Monoclinic Ti5NbC2 from first principles

This crystal was derived from Nb3C (Pmmn) by replacing 83.3% of the Nb by Ti in an ordered pattern.

How was it computed?
The geometry is from r2SCAN (VASP, 520 eV cutoff) under symmetry constraints. Values from PBEsol (GPAW) and the machine-learned potential PET-MAD-S 1.6 follow a separate relaxation.

Computing times, on virtual CPUs of a shared Intel Xeon server
Method | k-points | One run
r2SCAN (VASP) | 9×5×13 | not given
r2SCAN (GPAW) | 9×5×13 | 10 min on 8 CPUs
PBEsol (GPAW) | 9×5×13 | 4.5 min on 8 CPUs
MS0 (VASP) | 9×5×13 | not given
PET-MAD-S 1.6 | n/a | under 1 s on 1 CPU
One run is the wall time to compute the 8-atom cell from scratch, at fixed geometry with those k-points, plus any analysis of its bands, orbitals and charges, which differs between methods.

The formation energy's elemental references include diamond-cubic C. The density of states is a broadened average over interpolated bands, and can be 20% or more from the value at the Fermi level itself.

Where are the atoms?
data_Ti5NbC2
_symmetry_space_group_name_H-M 'Pm'
_symmetry_Int_Tables_number 6
_cell_length_a 3.107
_cell_length_b 4.17
_cell_length_c 9.119
_cell_angle_alpha 90
_cell_angle_beta 92.32
_cell_angle_gamma 90
loop_
_atom_site_label
_atom_site_fract_x
_atom_site_fract_y
_atom_site_fract_z
C1 0.7552 0 0.4969
C2 0.246 0.5 0.0064
Ti1 0.241 0 0.9997
Ti2 0.7591 0.5 0.5006
Ti3 0.241 0 0.3428
Ti4 0.7591 0.5 0.1581
Ti5 0.271 0 0.6562
Nb1 0.7274 0.5 0.8393

What is known of its stability?
At 0 K, PET-MAD-S 1.6 finds no imaginary vibration in a supercell of 64 atoms. Its r2SCAN energy of mixing from Nb3C and Ti3C in the Pmmn structure is +3 meV/atom.

What does the calculation predict?
Property | r2SCAN | PBEsol | PET-MAD-S 1.6
Formation energy (eV/atom) | −0.497 | −0.435 | −0.476
Volume per atom (Å³) | 14.76 | 14.32 | 14.58
Bulk modulus (GPa) | n/a | n/a | 147
Density of states within 0.4 eV of E_F (states/eV per atom) | 0.75 | 0.81 | n/a

It has no band gap in r2SCAN, and the states at the Fermi level are mainly Ti d.